Relaxed structures: Au3Cu7

A uniaxial stress strained Au3Cu7 along [100]. Positive strain is tensile. Indices refer to the conventional cell of the ordered crystal (C2/m). On the cubic axes of the simpler crystal in which Cu and Au aren't told apart, [100] is of the type <320>. The atoms and the rest of the lattice relaxed, so that the only stress is the imposed one.

Au3Cu7 (C2/m), -1.2% uniaxial strain along [100], relaxed in r2SCAN:
{"group": "C2/m", "cell": {"a": 13.43, "b": 3.8, "c": 5.328, "beta": 101.77}, "sites": [["Au", "2c", 0, 0, 0.5], ["Au", "4i", 0.1958, 0, 0.1107], ["Cu", "2a", 0, 0, 0], ["Cu", "4i", 0.0965, 0.5, 0.8035], ["Cu", "4i", 0.0996, 0.5, 0.3069], ["Cu", "4i", 0.2005, 0, 0.6012]]}

Au3Cu7 (C2/m), -1.2% uniaxial strain along [100], relaxed in PBEsol:
{"group": "C2/m", "cell": {"a": 13.352, "b": 3.775, "c": 5.292, "beta": 101.51}, "sites": [["Au", "2c", 0, 0, 0.5], ["Au", "4i", 0.1958, 0, 0.1098], ["Cu", "2a", 0, 0, 0], ["Cu", "4i", 0.0967, 0.5, 0.803], ["Cu", "4i", 0.0997, 0.5, 0.3069], ["Cu", "4i", 0.2005, 0, 0.6012]]}

Au3Cu7 (C2/m), +1.2% uniaxial strain along [100], relaxed in r2SCAN:
{"group": "C2/m", "cell": {"a": 13.757, "b": 3.748, "c": 5.321, "beta": 102.41}, "sites": [["Au", "2c", 0, 0, 0.5], ["Au", "4i", 0.195, 0, 0.1096], ["Cu", "2a", 0, 0, 0], ["Cu", "4i", 0.0969, 0.5, 0.8028], ["Cu", "4i", 0.0992, 0.5, 0.3058], ["Cu", "4i", 0.1993, 0, 0.6003]]}

Au3Cu7 (C2/m), +1.2% uniaxial strain along [100], relaxed in PBEsol:
{"group": "C2/m", "cell": {"a": 13.677, "b": 3.723, "c": 5.288, "beta": 102.29}, "sites": [["Au", "2c", 0, 0, 0.5], ["Au", "4i", 0.1952, 0, 0.1087], ["Cu", "2a", 0, 0, 0], ["Cu", "4i", 0.0972, 0.5, 0.8024], ["Cu", "4i", 0.0993, 0.5, 0.3056], ["Cu", "4i", 0.1993, 0, 0.6001]]}

Au3Cu7 (C2/m), +2.4% uniaxial strain along [100], relaxed in r2SCAN:
{"group": "C2/m", "cell": {"a": 13.92, "b": 3.716, "c": 5.322, "beta": 102.63}, "sites": [["Au", "2c", 0, 0, 0.5], ["Au", "4i", 0.1948, 0, 0.1095], ["Cu", "2a", 0, 0, 0], ["Cu", "4i", 0.0971, 0.5, 0.8027], ["Cu", "4i", 0.0989, 0.5, 0.3052], ["Cu", "4i", 0.1986, 0, 0.6]]}

Au3Cu7 (C2/m), +2.4% uniaxial strain along [100], relaxed in PBEsol:
{"group": "C2/m", "cell": {"a": 13.839, "b": 3.692, "c": 5.289, "beta": 102.5}, "sites": [["Au", "2c", 0, 0, 0.5], ["Au", "4i", 0.195, 0, 0.1085], ["Cu", "2a", 0, 0, 0], ["Cu", "4i", 0.0974, 0.5, 0.8022], ["Cu", "4i", 0.0991, 0.5, 0.3051], ["Cu", "4i", 0.1986, 0, 0.5998]]}

Au3Cu7 (C2/m), +2.4% uniaxial strain along [100], other dimensions held, relaxed in r2SCAN:
{"group": "C2/m", "cell": {"a": 13.92, "b": 3.776, "c": 5.328, "beta": 102.39}, "sites": [["Au", "2c", 0, 0, 0.5], ["Au", "4i", 0.1947, 0, 0.1094], ["Cu", "2a", 0, 0, 0], ["Cu", "4i", 0.0969, 0.5, 0.8028], ["Cu", "4i", 0.099, 0.5, 0.3056], ["Cu", "4i", 0.199, 0, 0.6009]]}

Au3Cu7 (C2/m), +2.4% uniaxial strain along [100], other dimensions held, relaxed in PBEsol:
{"group": "C2/m", "cell": {"a": 13.839, "b": 3.751, "c": 5.295, "beta": 102.22}, "sites": [["Au", "2c", 0, 0, 0.5], ["Au", "4i", 0.1949, 0, 0.1083], ["Cu", "2a", 0, 0, 0], ["Cu", "4i", 0.0972, 0.5, 0.8022], ["Cu", "4i", 0.0992, 0.5, 0.3054], ["Cu", "4i", 0.1991, 0, 0.6006]]}
